Crystal record: Hf2NbSi (P4/mmm)

Hf2NbSi was built from Hf2NbGa (P4/mmm) by replacing Ga by Si.

We optimised the atoms and lattice with plane-wave r2SCAN in our DFT code, keeping the symmetry. For comparison we relaxed it with the hybrid HSE06 (our DFT code).

Computing times, on virtual CPUs of a shared AMD EPYC server
Method | k-points | One run
r2SCAN (our DFT code) | 11×11×6 | 28 s on 1 CPU
rSCAN (VASP) | 11×11×6 | not given
MS-B86bl (VASP) | 11×11×6 | not given
HSE06 (our DFT code) | 9×9×5 | 27 s on 4 CPUs
HISS (our DFT code) | 9×9×5 | 29 s on 4 CPUs
PBEsol+DMFT (w2dynamics) | 14×14×8 | not given
One run is the wall time to compute the 4-atom cell from scratch, at fixed geometry with those k-points, plus any analysis of its bands, orbitals and charges, which differs between methods. DMFT's k-points and times are for primitive cells, which can have fewer atoms, and one run covers its bands and all the iterations of its loop.

The plasma energy is the unscreened one, from the bands' slopes on the Fermi surface, which was sampled on a fine grid of its own, and not on the k-mesh. It is not the plasmon's energy, which is shifted by transitions between bands. Among metals that have been measured, Drude fits to optical data mostly come within 10% of such values for simple and noble metals. They are up to about 40% lower for transition metals and their compounds, and lower still for strongly correlated ones. The mean over directions is a root mean square. Spin-orbit coupling can matter with Hf: in tests on metals with 5d elements, it lowered the plasma energy by 5% typically and 17% at most. The resistivity is only the part that phonons cause in a perfect, ordered crystal, by the Boltzmann equation with harmonic phonons and no thermal expansion. In tests, half of 74 compounds measured 1.1 to 2 times r2SCAN's value, or 1.2 to 2.1 times PBEsol's, in part from their defects. A quarter measured more, carbides often several times as much, and a few about a third less than was computed. Spin-orbit coupling is left out, and can matter with Hf: in tests with Ta, W, Re, Ir and Pt, leaving it out put the resistivity 4 to 36% low. The mean over directions is the inverse of the mean conductivity, and is near a polycrystal's value. HSE06 tends to make a metal's bands too wide and its moments too large, so a GGA is often nearer to measurement.

The crystal is tetragonal (P4/mmm). Its primitive cell in extended XYZ format, in Å:
4
Lattice="3.4808 0 0 0 3.4808 0 0 0 6.0936" pbc="T T T"
Si 1.74 1.74 3.047
Nb 1.74 1.74 0
Hf 0 0 1.591
Hf 0 0 4.502

At 0 K, r2SCAN finds no imaginary vibration in a supercell of 128 atoms.

Formation energy (eV/atom): r2SCAN gives −0.359, HSE06 gives −0.357
Volume per atom (Å³): r2SCAN gives 18.46, HSE06 gives 18.57
Resistivity from phonons at 300 K (mean over directions), in μΩ cm: r2SCAN gives 35.6
Drude plasma energy (mean over directions), in eV: r2SCAN gives 4.18

It has no band gap in r2SCAN, and the states at the Fermi level are mainly Hf d and Nb d. It has none in HSE06 or HISS either. Dynamical mean-field theory (PBEsol+DMFT in w2dynamics; U = 3 eV and J = 0.48 eV on Nb d) describes the paramagnet at 600 K. Such results depend on U and J. The paramagnet is a Fermi liquid. It has a mass enhancement of 1.1 and no large unscreened d moment.